Pd2Pt3Ni3 (Pmmm)

Pd2Pt3Ni3 was built from Fe2Pt3Ni3 (Pmmm; itself made from Ni3Fe by substitution) by replacing Fe by Pd.

PBEsol: plane-wave DFT (Quantum ESPRESSO), gave the structure
MACE-MPA-0: machine-learned potential, relaxed for itself

Computing times, on virtual CPUs of a shared server
Method | k-points | One run
PBEsol (Quantum ESPRESSO) | 10×9×5 | 3.5 min on 16 CPUs
MACE-MPA-0 | n/a | under 1 s on 1 CPU
One run is the wall time to compute the 8-atom cell from scratch, at fixed geometry with those k-points, plus any analysis of its bands, orbitals and charges, which differs between methods.

The density of states is a broadened average over interpolated bands, and can be 20% or more from the value at the Fermi level itself. Bulk Pd2Pt3Ni3 was computed with parallel spins. At its relaxed geometry under PBEsol, one antiparallel start ends about 30 meV per magnetic atom higher, and no other order was tried.

The crystal is orthorhombic (Pmmm). Its primitive cell in fractional coordinates:
a, b, c = 3.799, 3.792, 7.371 Å; α, β, γ = 90°, 90°, 90°
Pd 0 0 0.7616
Pd 0 0 0.2384
Ni 0.5 0 0
Ni 0 0.5 0
Ni 0 0.5 0.5
Pt 0.5 0.5 0.7612
Pt 0.5 0.5 0.2388
Pt 0.5 0 0.5

Property | PBEsol | MACE-MPA-0
Formation energy (eV/atom) | −0.027 | −0.041
Spin moment per atom (μB) | 0.43 | n/a
Volume per atom (Å³) | 13.27 | 13.93
Bulk modulus (GPa) | n/a | 204
Density of states at E_F (states/eV per atom) | 1.63 | n/a

It has no band gap in PBEsol, and the states at the Fermi level are mainly Ni d and Pt d.

At 0 K, MACE-MPA-0 finds no imaginary vibration in a supercell of 32 atoms.